Relaxed structures: YScCO

In YScCO, a fraction x of the Sc atoms was replaced by Ga. Every composition used one cell of 16 atoms with 4 of these sites, and the atoms and the lattice relaxed.

YScCO (C2/m), relaxed in r2SCAN (VASP):
{"group": "C2/m", "cell": {"a": 6.145, "b": 3.548, "c": 11.561, "beta": 100.2}, "sites": [["C", "4i", 0.1195, 0, 0.3584], ["O", "4i", 0.1973, 0.5, 0.0922], ["Sc", "4i", 0.2418, 0, 0.7254], ["Y", "2a", 0, 0, 0], ["Y", "2d", 0, 0.5, 0.5]]}

YScCO (C2/m), relaxed in PBEsol (VASP):
{"group": "C2/m", "cell": {"a": 6.088, "b": 3.516, "c": 11.485, "beta": 100.17}, "sites": [["C", "4i", 0.1197, 0, 0.359], ["O", "4i", 0.1974, 0.5, 0.0924], ["Sc", "4i", 0.242, 0, 0.7256], ["Y", "2a", 0, 0, 0], ["Y", "2d", 0, 0.5, 0.5]]}

Y4Sc3GaC4O4 (Pm), relaxed in PBEsol (VASP):
{"group": "Pm", "cell": {"a": 6.043, "b": 3.504, "c": 11.307, "beta": 100.54}, "sites": [["C", "1a", 0.1161, 0, 0.3572], ["C", "1a", 0.8805, 0, 0.6396], ["C", "1b", 0.3786, 0.5, 0.6357], ["C", "1b", 0.6158, 0.5, 0.3498], ["Ga", "1a", 0.7636, 0, 0.2891], ["O", "1a", 0.3143, 0, 0.9111], ["O", "1a", 0.7137, 0, 0.1061], ["O", "1b", 0.192, 0.5, 0.0891], ["O", "1b", 0.7955, 0.5, 0.9075], ["Sc", "1a", 0.2467, 0, 0.7254], ["Sc", "1b", 0.2445, 0.5, 0.269], ["Sc", "1b", 0.7383, 0.5, 0.7231], ["Y", "1a", 0.495, 0, 0.4924], ["Y", "1a", 0.9993, 0, 0.9952], ["Y", "1b", 0.5113, 0.5, 0.0138], ["Y", "1b", 0.9949, 0.5, 0.4957]]}

Y2ScGaC2O2 (P2/m), relaxed in PBEsol (VASP):
{"group": "P2/m", "cell": {"a": 6.004, "b": 3.489, "c": 11.162, "beta": 100.36}, "sites": [["C", "2m", 0.1188, 0, 0.3585], ["C", "2n", 0.3794, 0.5, 0.644], ["Ga", "2m", 0.2374, 0, 0.7102], ["O", "2m", 0.3009, 0, 0.897], ["O", "2n", 0.1973, 0.5, 0.0896], ["Sc", "2n", 0.254, 0.5, 0.2718], ["Y", "1a", 0, 0, 0], ["Y", "1e", 0.5, 0.5, 0], ["Y", "1f", 0, 0.5, 0.5], ["Y", "1g", 0.5, 0, 0.5]]}

Y4ScGa3C4O4 (Pm), relaxed in PBEsol (VASP):
{"group": "Pm", "cell": {"a": 5.986, "b": 3.476, "c": 10.814, "beta": 101.31}, "sites": [["C", "1a", 0.1132, 0, 0.3406], ["C", "1a", 0.8845, 0, 0.633], ["C", "1b", 0.3888, 0.5, 0.6473], ["C", "1b", 0.6178, 0.5, 0.3517], ["Ga", "1a", 0.2358, 0, 0.7074], ["Ga", "1a", 0.7502, 0, 0.2814], ["Ga", "1b", 0.2691, 0.5, 0.2862], ["O", "1a", 0.2718, 0, 0.8961], ["O", "1a", 0.6759, 0, 0.0997], ["O", "1b", 0.2195, 0.5, 0.106], ["O", "1b", 0.8149, 0.5, 0.9198], ["Sc", "1b", 0.7669, 0.5, 0.7313], ["Y", "1a", 0.0044, 0, 0.0301], ["Y", "1a", 0.5039, 0, 0.4964], ["Y", "1b", 0.4834, 0.5, 0.9857], ["Y", "1b", 0.9999, 0.5, 0.4874]]}

YGaCO (C2/m), relaxed in r2SCAN (VASP):
{"group": "C2/m", "cell": {"a": 6.02, "b": 3.476, "c": 10.65, "beta": 100.88}, "sites": [["C", "4i", 0.1166, 0, 0.3504], ["Ga", "4i", 0.2386, 0, 0.7147], ["O", "4i", 0.2002, 0.5, 0.1007], ["Y", "2a", 0, 0, 0], ["Y", "2d", 0, 0.5, 0.5]]}

YGaCO (started in C2/m), relaxed in PBEsol (VASP):
{"group": "R-3m", "cell": {"a": 3.458, "c": 31.135}, "sites": [["C", "6c", 0, 0, 0.3828], ["Ga", "6c", 0, 0, 0.2621], ["O", "6c", 0, 0, 0.2002], ["Y", "3a", 0, 0, 0], ["Y", "3b", 0, 0, 0.5]]}
